Relaxed structures: MgPbSSe

A uniaxial stress strained MgPbSSe along [0001]. Positive strain is tensile. The atoms and the rest of the lattice relaxed, so that the only stress is the imposed one.

MgPbSSe (R3m), relaxed in LDA (CP2K):
{"group": "R3m", "cell": {"a": 3.965, "c": 19.701}, "sites": [["Mg", "3a", 0, 0, 0.5049], ["Pb", "3a", 0, 0, 0.998], ["S", "3a", 0, 0, 0.2379], ["Se", "3a", 0, 0, 0.7592]]}

MgPbSSe (R3m), -2.4% uniaxial strain along [0001], relaxed in PBEsol (VASP):
{"group": "R3m", "cell": {"a": 4.017, "c": 19.512}, "sites": [["Mg", "3a", 0, 0, 0.5045], ["Pb", "3a", 0, 0, 0.9976], ["S", "3a", 0, 0, 0.2369], ["Se", "3a", 0, 0, 0.761]]}

MgPbSSe (R3m), -2.4% uniaxial strain along [0001], relaxed in LDA (CP2K):
{"group": "R3m", "cell": {"a": 3.996, "c": 19.23}, "sites": [["Mg", "3a", 0, 0, 0.4955], ["Pb", "3a", 0, 0, 0.0023], ["S", "3a", 0, 0, 0.7617], ["Se", "3a", 0, 0, 0.2404]]}

MgPbSSe (R3m), -1.2% uniaxial strain along [0001], relaxed in PBEsol (VASP):
{"group": "R3m", "cell": {"a": 4.0, "c": 19.752}, "sites": [["Mg", "3a", 0, 0, 0.4954], ["Pb", "3a", 0, 0, 0.0023], ["S", "3a", 0, 0, 0.7632], ["Se", "3a", 0, 0, 0.2392]]}

MgPbSSe (R3m), -1.2% uniaxial strain along [0001], relaxed in LDA (CP2K):
{"group": "R3m", "cell": {"a": 3.98, "c": 19.466}, "sites": [["Mg", "3a", 0, 0, 0.4954], ["Pb", "3a", 0, 0, 0.0022], ["S", "3a", 0, 0, 0.7619], ["Se", "3a", 0, 0, 0.2406]]}

MgPbSSe (R3m), +1.2% uniaxial strain along [0001], relaxed in PBEsol (VASP):
{"group": "R3m", "cell": {"a": 3.968, "c": 20.232}, "sites": [["Mg", "3a", 0, 0, 0.5049], ["Pb", "3a", 0, 0, 0.998], ["S", "3a", 0, 0, 0.2366], ["Se", "3a", 0, 0, 0.7605]]}

MgPbSSe (R3m), +1.2% uniaxial strain along [0001], relaxed in LDA (CP2K):
{"group": "R3m", "cell": {"a": 3.951, "c": 19.939}, "sites": [["Mg", "3a", 0, 0, 0.495], ["Pb", "3a", 0, 0, 0.0018], ["S", "3a", 0, 0, 0.7622], ["Se", "3a", 0, 0, 0.241]]}

MgPbSSe (R3m), +2.4% uniaxial strain along [0001], relaxed in PBEsol (VASP):
{"group": "R3m", "cell": {"a": 3.953, "c": 20.471}, "sites": [["Mg", "3a", 0, 0, 0.4949], ["Pb", "3a", 0, 0, 0.0018], ["S", "3a", 0, 0, 0.7635], ["Se", "3a", 0, 0, 0.2398]]}

MgPbSSe (R3m), +2.4% uniaxial strain along [0001], relaxed in LDA (CP2K):
{"group": "R3m", "cell": {"a": 3.937, "c": 20.176}, "sites": [["Mg", "3a", 0, 0, 0.4948], ["Pb", "3a", 0, 0, 0.0017], ["S", "3a", 0, 0, 0.7624], ["Se", "3a", 0, 0, 0.2411]]}

MgPbSSe (R3m), +2.4% uniaxial strain along [0001], other dimensions held, relaxed in PBEsol (VASP):
{"group": "R3m", "cell": {"a": 3.984, "c": 20.471}, "sites": [["Mg", "3a", 0, 0, 0.5052], ["Pb", "3a", 0, 0, 0.9983], ["S", "3a", 0, 0, 0.2364], ["Se", "3a", 0, 0, 0.76]]}

MgPbSSe (R3m), +2.4% uniaxial strain along [0001], other dimensions held, relaxed in LDA (CP2K):
{"group": "R3m", "cell": {"a": 3.965, "c": 20.176}, "sites": [["Mg", "3a", 0, 0, 0.5053], ["Pb", "3a", 0, 0, 0.9984], ["S", "3a", 0, 0, 0.2376], ["Se", "3a", 0, 0, 0.7587]]}
